Relaxed structures: TaVN2

A uniaxial stress strained TaVN2 along [0001]. Positive strain is tensile. The atoms and the rest of the lattice relaxed, so that the only stress is the imposed one.

TaVN2 (P3m1), -1% uniaxial strain along [0001], relaxed in r2SCAN (VASP):
{"group": "P3m1", "cell": {"a": 3.541, "c": 12.516}, "sites": [["N", "1a", 0, 0, 0.3126], ["N", "1a", 0, 0, 0.6528], ["N", "1a", 0, 0, 0.9778], ["N", "1c", "2/3", "1/3", 0.144], ["N", "1c", "2/3", "1/3", 0.4862], ["N", "1c", "2/3", "1/3", 0.8116], ["Ta", "1a", 0, 0, 0.4899], ["Ta", "1c", "2/3", "1/3", 0.3071], ["Ta", "1c", "2/3", "1/3", 0.9783], ["V", "1a", 0, 0, 0.1462], ["V", "1a", 0, 0, 0.8076], ["V", "1c", "2/3", "1/3", 0.6559]]}

TaVN2 (P3m1), -1% uniaxial strain along [0001], relaxed in PBEsol (Quantum ESPRESSO):
{"group": "P3m1", "cell": {"a": 3.524, "c": 12.383}, "sites": [["N", "1a", 0, 0, 0.3114], ["N", "1a", 0, 0, 0.6535], ["N", "1a", 0, 0, 0.9782], ["N", "1c", "2/3", "1/3", 0.1446], ["N", "1c", "2/3", "1/3", 0.4867], ["N", "1c", "2/3", "1/3", 0.8106], ["Ta", "1a", 0, 0, 0.489], ["Ta", "1c", "2/3", "1/3", 0.309], ["Ta", "1c", "2/3", "1/3", 0.9778], ["V", "1a", 0, 0, 0.1454], ["V", "1a", 0, 0, 0.8089], ["V", "1c", "2/3", "1/3", 0.655]]}

TaVN2 (P3m1), -2% uniaxial strain along [0001], relaxed in r2SCAN (VASP):
{"group": "P3m1", "cell": {"a": 3.549, "c": 12.389}, "sites": [["N", "1a", 0, 0, 0.3121], ["N", "1a", 0, 0, 0.6532], ["N", "1a", 0, 0, 0.9781], ["N", "1c", "2/3", "1/3", 0.1443], ["N", "1c", "2/3", "1/3", 0.4863], ["N", "1c", "2/3", "1/3", 0.8111], ["Ta", "1a", 0, 0, 0.4892], ["Ta", "1c", "2/3", "1/3", 0.3083], ["Ta", "1c", "2/3", "1/3", 0.978], ["V", "1a", 0, 0, 0.1459], ["V", "1a", 0, 0, 0.8086], ["V", "1c", "2/3", "1/3", 0.655]]}

TaVN2 (P3m1), -2% uniaxial strain along [0001], relaxed in PBEsol (Quantum ESPRESSO):
{"group": "P3m1", "cell": {"a": 3.531, "c": 12.258}, "sites": [["N", "1a", 0, 0, 0.311], ["N", "1a", 0, 0, 0.6538], ["N", "1a", 0, 0, 0.9783], ["N", "1c", "2/3", "1/3", 0.1447], ["N", "1c", "2/3", "1/3", 0.487], ["N", "1c", "2/3", "1/3", 0.8102], ["Ta", "1a", 0, 0, 0.4884], ["Ta", "1c", "2/3", "1/3", 0.3098], ["Ta", "1c", "2/3", "1/3", 0.9777], ["V", "1a", 0, 0, 0.1452], ["V", "1a", 0, 0, 0.8096], ["V", "1c", "2/3", "1/3", 0.6543]]}

TaVN2 (P3m1), -3% uniaxial strain along [0001], relaxed in r2SCAN (VASP):
{"group": "P3m1", "cell": {"a": 3.557, "c": 12.263}, "sites": [["N", "1a", 0, 0, 0.3116], ["N", "1a", 0, 0, 0.6535], ["N", "1a", 0, 0, 0.9782], ["N", "1c", "2/3", "1/3", 0.1446], ["N", "1c", "2/3", "1/3", 0.4866], ["N", "1c", "2/3", "1/3", 0.8106], ["Ta", "1a", 0, 0, 0.4886], ["Ta", "1c", "2/3", "1/3", 0.3093], ["Ta", "1c", "2/3", "1/3", 0.9778], ["V", "1a", 0, 0, 0.1456], ["V", "1a", 0, 0, 0.8094], ["V", "1c", "2/3", "1/3", 0.6542]]}

TaVN2 (P3m1), -3% uniaxial strain along [0001], relaxed in PBEsol (Quantum ESPRESSO):
{"group": "P3m1", "cell": {"a": 3.538, "c": 12.133}, "sites": [["N", "1a", 0, 0, 0.3107], ["N", "1a", 0, 0, 0.6541], ["N", "1a", 0, 0, 0.9785], ["N", "1c", "2/3", "1/3", 0.1449], ["N", "1c", "2/3", "1/3", 0.4872], ["N", "1c", "2/3", "1/3", 0.8097], ["Ta", "1a", 0, 0, 0.4879], ["Ta", "1c", "2/3", "1/3", 0.3105], ["Ta", "1c", "2/3", "1/3", 0.9775], ["V", "1a", 0, 0, 0.145], ["V", "1a", 0, 0, 0.8104], ["V", "1c", "2/3", "1/3", 0.6536]]}

TaVN2 (P3m1), -3% uniaxial strain along [0001], other dimensions held, relaxed in r2SCAN (VASP):
{"group": "P3m1", "cell": {"a": 3.533, "c": 12.263}, "sites": [["N", "1a", 0, 0, 0.3116], ["N", "1a", 0, 0, 0.6535], ["N", "1a", 0, 0, 0.9782], ["N", "1c", "2/3", "1/3", 0.1446], ["N", "1c", "2/3", "1/3", 0.4866], ["N", "1c", "2/3", "1/3", 0.8106], ["Ta", "1a", 0, 0, 0.4886], ["Ta", "1c", "2/3", "1/3", 0.3092], ["Ta", "1c", "2/3", "1/3", 0.9779], ["V", "1a", 0, 0, 0.1456], ["V", "1a", 0, 0, 0.8093], ["V", "1c", "2/3", "1/3", 0.6543]]}

TaVN2 (P3m1), -3% uniaxial strain along [0001], other dimensions held, relaxed in PBEsol (Quantum ESPRESSO):
{"group": "P3m1", "cell": {"a": 3.516, "c": 12.133}, "sites": [["N", "1a", 0, 0, 0.3107], ["N", "1a", 0, 0, 0.6541], ["N", "1a", 0, 0, 0.9784], ["N", "1c", "2/3", "1/3", 0.1449], ["N", "1c", "2/3", "1/3", 0.4872], ["N", "1c", "2/3", "1/3", 0.8098], ["Ta", "1a", 0, 0, 0.488], ["Ta", "1c", "2/3", "1/3", 0.3104], ["Ta", "1c", "2/3", "1/3", 0.9776], ["V", "1a", 0, 0, 0.1451], ["V", "1a", 0, 0, 0.8103], ["V", "1c", "2/3", "1/3", 0.6537]]}
